Relaxed structures: Tl2VSCl5

Biaxial strain was applied to Tl2VSCl5 in the (001) plane. Positive strain is tensile. Indices refer to the conventional cell of the ordered crystal (I4mm). The atoms and the rest of the lattice relaxed, so that the only stress is the imposed one.

Tl2VSCl5 (I4mm), +1% biaxial strain in the (001) plane, relaxed in HSE06 (VASP):
{"group": "I4mm", "cell": {"a": 6.956, "c": 10.01}, "sites": [["Cl", "2a", 0, 0, 0.4899], ["Cl", "8c", 0.2325, 0.2325, 0.2616], ["S", "2a", 0, 0, 0.0338], ["Tl", "4b", 0, 0.5, 0.0092], ["V", "2a", 0, 0, 0.2366]]}

Tl2VSCl5 (I4mm), +1% biaxial strain in the (001) plane, relaxed in PBEsol (Quantum ESPRESSO):
{"group": "I4mm", "cell": {"a": 6.677, "c": 9.749}, "sites": [["Cl", "2a", 0, 0, 0.4953], ["Cl", "8c", 0.2411, 0.2411, 0.263], ["S", "2a", 0, 0, 0.0254], ["Tl", "4b", 0, 0.5, 0.0076], ["V", "2a", 0, 0, 0.2375]]}

Tl2VSCl5 (I4mm), +1% biaxial strain in the (001) plane, relaxed in r2SCAN (VASP):
{"group": "I4mm", "cell": {"a": 6.827, "c": 9.896}, "sites": [["Cl", "2a", 0, 0, 0.4943], ["Cl", "8c", 0.2377, 0.2377, 0.2623], ["S", "2a", 0, 0, 0.0285], ["Tl", "4b", 0, 0.5, 0.0082], ["V", "2a", 0, 0, 0.2371]]}

Tl2VSCl5 (I4mm), +2% biaxial strain in the (001) plane, relaxed in HSE06 (VASP):
{"group": "I4mm", "cell": {"a": 7.025, "c": 9.886}, "sites": [["Cl", "2a", 0, 0, 0.4913], ["Cl", "8c", 0.2308, 0.2308, 0.2613], ["S", "2a", 0, 0, 0.0315], ["Tl", "4b", 0, 0.5, 0.0103], ["V", "2a", 0, 0, 0.2366]]}

Tl2VSCl5 (I4mm), +2% biaxial strain in the (001) plane, relaxed in PBEsol (Quantum ESPRESSO):
{"group": "I4mm", "cell": {"a": 6.743, "c": 9.615}, "sites": [["Cl", "2a", 0, 0, 0.497], ["Cl", "8c", 0.2395, 0.2395, 0.2627], ["S", "2a", 0, 0, 0.023], ["Tl", "4b", 0, 0.5, 0.0084], ["V", "2a", 0, 0, 0.2377]]}

Tl2VSCl5 (I4mm), +2% biaxial strain in the (001) plane, relaxed in r2SCAN (VASP):
{"group": "I4mm", "cell": {"a": 6.894, "c": 9.768}, "sites": [["Cl", "2a", 0, 0, 0.4958], ["Cl", "8c", 0.2361, 0.2361, 0.262], ["S", "2a", 0, 0, 0.0262], ["Tl", "4b", 0, 0.5, 0.0088], ["V", "2a", 0, 0, 0.2373]]}

Tl2VSCl5 (I4mm), +3% biaxial strain in the (001) plane, relaxed in HSE06 (VASP):
{"group": "I4mm", "cell": {"a": 7.093, "c": 9.766}, "sites": [["Cl", "2a", 0, 0, 0.4928], ["Cl", "8c", 0.2292, 0.2292, 0.2609], ["S", "2a", 0, 0, 0.0292], ["Tl", "4b", 0, 0.5, 0.0114], ["V", "2a", 0, 0, 0.2366]]}

Tl2VSCl5 (I4mm), +3% biaxial strain in the (001) plane, relaxed in PBEsol (Quantum ESPRESSO):
{"group": "I4mm", "cell": {"a": 6.809, "c": 9.479}, "sites": [["Cl", "2a", 0, 0, 0.4989], ["Cl", "8c", 0.2379, 0.2379, 0.2625], ["S", "2a", 0, 0, 0.0204], ["Tl", "4b", 0, 0.5, 0.0091], ["V", "2a", 0, 0, 0.238]]}

Tl2VSCl5 (I4mm), +3% biaxial strain in the (001) plane, relaxed in r2SCAN (VASP):
{"group": "I4mm", "cell": {"a": 6.962, "c": 9.635}, "sites": [["Cl", "2a", 0, 0, 0.4976], ["Cl", "8c", 0.2345, 0.2345, 0.2618], ["S", "2a", 0, 0, 0.0238], ["Tl", "4b", 0, 0.5, 0.0095], ["V", "2a", 0, 0, 0.2376]]}

Tl2VSCl5 (I4mm), +3% biaxial strain in the (001) plane, other dimensions held, relaxed in HSE06 (VASP):
{"group": "I4mm", "cell": {"a": 7.093, "c": 10.14}, "sites": [["Cl", "2a", 0, 0, 0.4874], ["Cl", "8c", 0.2286, 0.2286, 0.2617], ["S", "2a", 0, 0, 0.037], ["Tl", "4b", 0, 0.5, 0.0085], ["V", "2a", 0, 0, 0.2372]]}

Tl2VSCl5 (I4mm), +3% biaxial strain in the (001) plane, other dimensions held, relaxed in PBEsol (Quantum ESPRESSO):
{"group": "I4mm", "cell": {"a": 6.809, "c": 9.882}, "sites": [["Cl", "2a", 0, 0, 0.4934], ["Cl", "8c", 0.2373, 0.2373, 0.2637], ["S", "2a", 0, 0, 0.0293], ["Tl", "4b", 0, 0.5, 0.0046], ["V", "2a", 0, 0, 0.2385]]}

Tl2VSCl5 (I4mm), +3% biaxial strain in the (001) plane, other dimensions held, relaxed in r2SCAN (VASP):
{"group": "I4mm", "cell": {"a": 6.962, "c": 10.025}, "sites": [["Cl", "2a", 0, 0, 0.492], ["Cl", "8c", 0.2339, 0.2339, 0.2625], ["S", "2a", 0, 0, 0.0317], ["Tl", "4b", 0, 0.5, 0.0069], ["V", "2a", 0, 0, 0.2377]]}
